Crystal record: InTaP2O8 (C2/m)

The starting structure is a calculated one from the Alexandria database (agm004885020).

Method
HSE06: hybrid DFT (VASP), gave the structure
r2SCAN: meta-GGA DFT (VASP), relaxed for itself
SevenNet-0: machine-learned potential, relaxed for itself

Computing times, on virtual CPUs of a shared Intel Xeon server
Method | k-points | One run
HSE06 (VASP) | 3×3×2 | 5.3 min on 8 CPUs
r2SCAN (VASP) | 6×6×3 | 4 min on 2 CPUs
mBJ (VASP) | 6×6×3 | 5.7 min on 2 CPUs
r2SCANh (VASP) | 3×3×2 | 2.5 min on 8 CPUs
HSE06+BSE (VASP) | 6×6×3 | 18 min on 16 CPUs
SevenNet-0 | n/a | under 1 s on 1 CPU
One run is the wall time to compute the 12-atom cell from scratch, at fixed geometry with those k-points, plus any analysis of its bands, orbitals and charges, which differs between methods. Semilocal runs correct the energies, forces and stresses of HSE06 (VASP) for a coarse k-mesh, and a single run's time leaves them out. The time of a method with +BSE in its name includes its semilocal bands and screening, but not the run whose gap it borrows.

A machine-learned potential finds that this structure, once disturbed, distorts and gains at least 13 meV per atom. The formation energy's elemental references include orthorhombic P. Optical values are for the mean permittivity over polarisations, from direct transitions, broadened by 0.1 eV or more, and lack excitons, local fields and phonons. They have a k-mesh of their own (10×10×6), which can leave them a few per cent off. For HSE06 they come from its own bands, often on a coarser mesh. The onset of absorption is not the band gap. In tests on known crystals, it was typically 23% too low in PBEsol and 8% too low in r2SCAN, but 9% too high with the hybrid HSE06. In tests on transparent crystals, the index at 589 nm was typically 11% too high in PBEsol and 6% too high in r2SCAN, and 3 or 4% off with the hybrid HSE06. The HSE06 k-mesh is coarse, which can put its gap about 0.05 eV off.

Structure
The crystal is monoclinic (C2/m). Its primitive cell in extended XYZ format, in Å:
12
Lattice="4.375 -2.613 0.0279 4.375 2.613 0.0279 0.0057 0 8.6443" pbc="T T T"
O 1.767 0 5.117
O 6.989 0 3.583
O 2.652 0 7.49
O 6.103 0 1.21
O 4.924 -1.235 3.061
O 3.832 1.235 5.639
O 3.832 -1.235 5.639
O 4.924 1.235 3.061
P 2.998 0 6.058
P 5.758 0 2.642
In 0 0 0
Ta 0.003 0 4.322

Properties
Property | HSE06 | r2SCAN | SevenNet-0
Band gap (eV) | 3.82 | 2.79 | n/a
Formation energy (eV/atom) | −2.408 | −2.471 | −2.302
Volume per atom (Å³) | 16.47 | 15.69 | 16.52
Onset of strong absorption (10 per μm), in eV | 5.52 | 4.43 | n/a
Reflectance at 589 nm (%) | 7.4 | 10.0 | n/a
Refractive index at 589 nm | 1.75 | 1.93 | n/a

In HSE06 the gap is indirect; the conduction edge is mainly Ta d. Excitons were added by the Bethe-Salpeter equation (HSE06+BSE, in VASP), on r2SCAN bands moved rigidly to the gap of HSE06. The equation's k-mesh and limited bands can put its refractive index 5% off, or 10% near the absorption edge. HSE06's gap is often 1 to 3 eV too narrow in a wide-gap crystal, and about 1 eV in a thin film, which puts the excitons too low by as much, and an index up to 15% too high. In HSE06+BSE, the mean refractive index at 589 nm is 1.97.

Stability
At 0 K, SevenNet-0 finds it unstable, with imaginary vibration at the zone centre (down to 52i cm⁻¹).